Orthorhombic AgCuO4 from first principles

The starting structure is that of CuO2 (Cmcm), with 1/2 of the Cu replaced by Ag in one ordered arrangement.

Method
Structure relaxed by PBEsol in the program GPAW.

Computing times, on virtual CPUs of a shared server
Method | k-points | One run
PBEsol (GPAW) | 8×13×13 | 2.7 min on 8 CPUs
One run is the wall time to compute the 6-atom cell from scratch, at fixed geometry with those k-points, plus any analysis of its bands, orbitals and charges, which differs between methods.

A machine-learned potential finds that this structure, once disturbed, distorts and gains at least 190 meV per atom. The density of states is a broadened average over interpolated bands, and can be 20% or more from the value at the Fermi level itself.

Properties
Formation energy (eV/atom): PBEsol gives 0.170
Volume per atom (Å³): PBEsol gives 10.44
Density of states at E_F (states/eV per atom): PBEsol gives 0.71

It has no band gap in PBEsol. The machine-learned potential SevenNet-0 has no result, as it relaxes the crystal to another structure.

Stability
In PBEsol it is unstable against its elements.

Structure
The crystal is orthorhombic (Amm2). Its primitive cell in JSON:
{"lattice_angstrom": [[4.2933, 0.0, 0.0], [0.0, 1.4705, 4.9628], [0.0, -1.4705, 4.9628]], "species": ["O", "O", "O", "O", "Cu", "Ag"], "fractional": [[0.0, 0.5141, 0.5141], [0.5, 0.4702, 0.4702], [0.0, 0.7902, 0.7902], [0.5, 0.2247, 0.2247], [0.5, 0.8492, 0.8492], [0.0, 0.1516, 0.1516]]}